BaPtF6 (R-3)

BaPtF6 was built from CaSnF6 (R-3) by replacing Ca by Ba, then replacing Sn by Pt.

How was it computed?
The geometry is from PBE (GPAW, 600 eV cutoff) under symmetry constraints. Single-point runs followed with the hybrid HSE06@PBE (GPAW) and PBEsol (VASP). Values from SCAN (VASP) follow a separate relaxation.

Computing times, on virtual CPUs of a shared server
Method | k-points | One run
PBE (GPAW) | 7×7×7 | 3.5 min on 2 CPUs
PBEsol (VASP) | 7×7×7 | not given
SCAN (VASP) | 7×7×7 | not given
HSE06@PBE (GPAW) | 4×4×4 | 3.9 min on 4 CPUs
One run is the wall time to compute the 8-atom cell from scratch, at fixed geometry with those k-points, plus any analysis of its bands, orbitals and charges, which differs between methods.

Spin-orbit coupling is left out of the properties listed below, though the crystal holds Pt.

Where are the atoms?
The crystal is trigonal, R-3 (No. 148, hexagonal axes), with a = 5.651 Å, c = 15.861 Å. Its sites are F 18f (0.0735, 0.3702, 0.2395); Ba 3a (0, 0, 0); Pt 3b (0, 0, 1/2). Ba has 6 F at 2.66 Å; Pt has 6 F at 1.96 Å.

What does the calculation predict?
Property | Method and value
Band gap (eV) | PBE gives 2.62, HSE06@PBE gives 4.76, SCAN gives 3.27, PBEsol gives 2.53
Formation energy (eV/atom) | PBE gives −2.380, SCAN gives −2.644
Volume per atom (Å³) | PBE gives 18.28, SCAN gives 15.87
Harmonic-mean electron mass (m_e) | PBEsol gives 2.603

In PBE the gap is nearly direct; the valence edge is mainly Pt d and F p; the conduction edge is mainly Pt d and F p. The machine-learned potential PET-MAD-S 1.6 has no result, as it relaxes the parent to another structure.